Relaxed structures: Hf3Fe2Cu

In Hf3Fe2Cu, every Hf atom was replaced by Sc, Zr, Nb or Ta. Each began in the structure of Hf3Fe2Cu, and the atoms and the lattice relaxed within its symmetry.

Hf3Fe2Cu (P4/mmm), relaxed in r2SCAN (VASP):
{"group": "P4/mmm", "cell": {"a": 3.112, "c": 9.679}, "sites": [["Cu", "1d", 0.5, 0.5, 0.5], ["Fe", "2h", 0.5, 0.5, 0.1629], ["Hf", "1a", 0, 0, 0], ["Hf", "2g", 0, 0, 0.3243]]}

Ta3Fe2Cu (P4/mmm), spin-polarized, relaxed in r2SCAN (VASP):
{"group": "P4/mmm", "cell": {"a": 3.093, "c": 9.14}, "sites": [["Cu", "1d", 0.5, 0.5, 0.5], ["Fe", "2h", 0.5, 0.5, 0.1682], ["Ta", "1a", 0, 0, 0], ["Ta", "2g", 0, 0, 0.3288]]}

Nb3Fe2Cu (P4/mmm), held on the lattice of Hf3Fe2Cu, spin-polarized, relaxed in PBEsol (GPAW):
{"group": "P4/mmm", "cell": {"a": 3.102, "c": 9.656}, "sites": [["Cu", "1d", 0.5, 0.5, 0.5], ["Fe", "2h", 0.5, 0.5, 0.1605], ["Nb", "1a", 0, 0, 0], ["Nb", "2g", 0, 0, 0.3216]]}

Nb3Fe2Cu (P4/mmm), held on the lattice of Hf3Fe2Cu, spin-polarized, relaxed in r2SCAN (VASP) (doubtful):
{"group": "P4/mmm", "cell": {"a": 3.112, "c": 9.681}, "sites": [["Cu", "1d", 0.5, 0.5, 0.5], ["Fe", "2h", 0.5, 0.5, 0.1671], ["Nb", "1a", 0, 0, 0], ["Nb", "2g", 0, 0, 0.3277]]}
